Crystal record: TaVGe2Si2 (Amm2)

This crystal was derived from TaMoGe2Si2 (Amm2; itself made from MoSi2 by substitution) by replacing Mo by V.

Structure relaxed by r2SCAN in our DFT code. Relaxed separately: PBEsol (our DFT code).

Computing times, on virtual CPUs of a shared AMD EPYC server
Method | k-points | One run
r2SCAN (our DFT code) | 8×9×9 | 62 s on 1 CPU
PBEsol (our DFT code) | 8×9×9 | 36 s on 1 CPU
r2SCAN+SOC (our DFT code) | 8×9×9 | 91 s on 2 CPUs
mBEEF (VASP) | 8×9×9 | not given
HSE06 (our DFT code) | 7×7×7 | 40 s on 4 CPUs
RPA@r2SCAN (VASP) | n/a | not given
PBEsol+DMFT (w2dynamics) | 8×10×10 | not given
One run is the wall time to compute the 6-atom cell from scratch, at fixed geometry with those k-points, plus any analysis of its bands, orbitals and charges, which differs between methods. The RPA's time for a cell covers about twenty starts of its program, on the primitive cell and several k-meshes, which count as one run. DMFT's k-points and times are for primitive cells, which can have fewer atoms, and one run covers its bands and all the iterations of its loop.

The plasma energy is the unscreened one, from the bands' slopes on the Fermi surface, which was sampled on a fine grid of its own, and not on the k-mesh. It is not the plasmon's energy, which is shifted by transitions between bands. Among metals that have been measured, Drude fits to optical data mostly come within 10% of such values for simple and noble metals. They are up to about 40% lower for transition metals and their compounds, and lower still for strongly correlated ones. The mean over directions is a root mean square. Spin-orbit coupling can matter with Ta: in tests on metals with 5d elements, it lowered the plasma energy by 5% typically and 17% at most. The resistivity is only the part that phonons cause in a perfect, ordered crystal, by the Boltzmann equation with harmonic phonons and no thermal expansion. In tests, half of 74 compounds measured 1.1 to 2 times r2SCAN's value, or 1.2 to 2.1 times PBEsol's, in part from their defects. A quarter measured more, carbides often several times as much, and a few about a third less than was computed. Spin-orbit coupling is left out, and can matter with Ta: in tests with Ta, W, Re, Ir and Pt, leaving it out put the resistivity 4 to 36% low. The mean over directions is the inverse of the mean conductivity, and is near a polycrystal's value.

The crystal is orthorhombic (Amm2). Its primitive cell in POSCAR format:
TaVGe2Si2
1.0
4.6209 0 0
0 2.314 4.0704
0 -2.314 4.0704
Si Ge V Ta
2 2 1 1
Direct
0 0.3328 0.3328
0.5 0.1643 0.1643
0 0.6648 0.6648
0.5 0.8375 0.8375
0 0.0029 0.0029
0.5 0.4978 0.4978

At 0 K, r2SCAN finds no imaginary vibration in a supercell of 162 atoms. The RPA's numerical error is about 5 meV per atom in a crystal with a clear gap and 15 in one without, or at times three times that, so it doesn't resolve smaller differences. In RPA@r2SCAN (VASP), at the r2SCAN geometry, this crystal's formation energy from the elements is −0.206 eV/atom.

Property | Method and value
Formation energy (eV/atom) | r2SCAN gives −0.191, PBEsol gives −0.333
Volume per atom (Å³) | r2SCAN gives 14.51, PBEsol gives 14.36
Resistivity from phonons at 300 K (mean over directions), in μΩ cm | r2SCAN gives 12.4, PBEsol gives 11.6
Drude plasma energy (mean over directions), in eV | r2SCAN gives 5.22, PBEsol gives 5.04

It has no band gap in r2SCAN, and the states at the Fermi level are mainly V d and Ta d. It has none in HSE06 either. Dynamical mean-field theory (PBEsol+DMFT in w2dynamics; U = 4.9 eV and J = 0.64 eV on V d) describes the paramagnet at 600 K. Such results depend on U and J. The paramagnet is a Fermi liquid. It has a mass enhancement of 1.2 and no large unscreened d moment.